Relaxed structures: HoOF

In HoOF, every Ho atom was replaced by Sc, Lu or Bi. Each began in the structure of HoOF, and the atoms and the lattice relaxed within its symmetry.

HoOF (R-3m), spin-polarized, relaxed in PBEsol:
{"group": "R-3m", "cell": {"a": 3.774, "c": 18.809}, "sites": [["F", "6c", 0, 0, 0.37], ["Ho", "6c", 0, 0, 0.2411], ["O", "6c", 0, 0, 0.1224]]}

HoOF (R-3m), spin-polarized, relaxed in r2SCAN:
{"group": "R-3m", "cell": {"a": 3.794, "c": 18.882}, "sites": [["F", "6c", 0, 0, 0.3695], ["Ho", "6c", 0, 0, 0.2414], ["O", "6c", 0, 0, 0.1218]]}

HoOF (R-3m), spin-polarized, relaxed in HSE06:
{"group": "R-3m", "cell": {"a": 3.799, "c": 18.966}, "sites": [["F", "6c", 0, 0, 0.3701], ["Ho", "6c", 0, 0, 0.2411], ["O", "6c", 0, 0, 0.1218]]}

ScOF (R-3m), unstable to distortion according to a learned potential, relaxed in PBEsol:
{"group": "R-3m", "cell": {"a": 3.532, "c": 17.838}, "sites": [["F", "6c", 0, 0, 0.3712], ["O", "6c", 0, 0, 0.1224], ["Sc", "6c", 0, 0, 0.2395]]}

ScOF (R-3m), unstable to distortion according to a learned potential, relaxed in r2SCAN:
{"group": "R-3m", "cell": {"a": 3.55, "c": 17.832}, "sites": [["F", "6c", 0, 0, 0.3706], ["O", "6c", 0, 0, 0.122], ["Sc", "6c", 0, 0, 0.24]]}

ScOF (R-3m), unstable to distortion according to a learned potential, relaxed in HSE06:
{"group": "R-3m", "cell": {"a": 3.543, "c": 17.944}, "sites": [["F", "6c", 0, 0, 0.3712], ["O", "6c", 0, 0, 0.1225], ["Sc", "6c", 0, 0, 0.2394]]}

LuOF (R-3m), relaxed in PBEsol:
{"group": "R-3m", "cell": {"a": 3.709, "c": 18.539}, "sites": [["F", "6c", 0, 0, 0.3695], ["Lu", "6c", 0, 0, 0.2408], ["O", "6c", 0, 0, 0.1213]]}

LuOF (R-3m), relaxed in r2SCAN:
{"group": "R-3m", "cell": {"a": 3.722, "c": 18.567}, "sites": [["F", "6c", 0, 0, 0.3692], ["Lu", "6c", 0, 0, 0.2411], ["O", "6c", 0, 0, 0.121]]}

BiOF (R-3m), relaxed in PBEsol:
{"group": "R-3m", "cell": {"a": 3.967, "c": 20.209}, "sites": [["Bi", "6c", 0, 0, 0.239], ["F", "6c", 0, 0, 0.3785], ["O", "6c", 0, 0, 0.1282]]}

BiOF (R-3m), relaxed in r2SCAN:
{"group": "R-3m", "cell": {"a": 3.985, "c": 20.259}, "sites": [["Bi", "6c", 0, 0, 0.2386], ["F", "6c", 0, 0, 0.3798], ["O", "6c", 0, 0, 0.1287]]}

BiOF (R-3m), relaxed in HSE06:
{"group": "R-3m", "cell": {"a": 3.984, "c": 20.454}, "sites": [["Bi", "6c", 0, 0, 0.2373], ["F", "6c", 0, 0, 0.3825], ["O", "6c", 0, 0, 0.1298]]}

BiOF (R-3m), held on the lattice of HoOF, relaxed in PBEsol:
{"group": "R-3m", "cell": {"a": 3.774, "c": 18.809}, "sites": [["Bi", "6c", 0, 0, 0.2425], ["F", "6c", 0, 0, 0.3722], ["O", "6c", 0, 0, 0.1245]]}

BiOF (R-3m), held on the lattice of HoOF, relaxed in r2SCAN:
{"group": "R-3m", "cell": {"a": 3.794, "c": 18.884}, "sites": [["Bi", "6c", 0, 0, 0.2422], ["F", "6c", 0, 0, 0.3728], ["O", "6c", 0, 0, 0.1249]]}

BiOF (R-3m), held on the lattice of HoOF, relaxed in HSE06:
{"group": "R-3m", "cell": {"a": 3.799, "c": 18.968}, "sites": [["Bi", "6c", 0, 0, 0.2418], ["F", "6c", 0, 0, 0.3735], ["O", "6c", 0, 0, 0.1256]]}
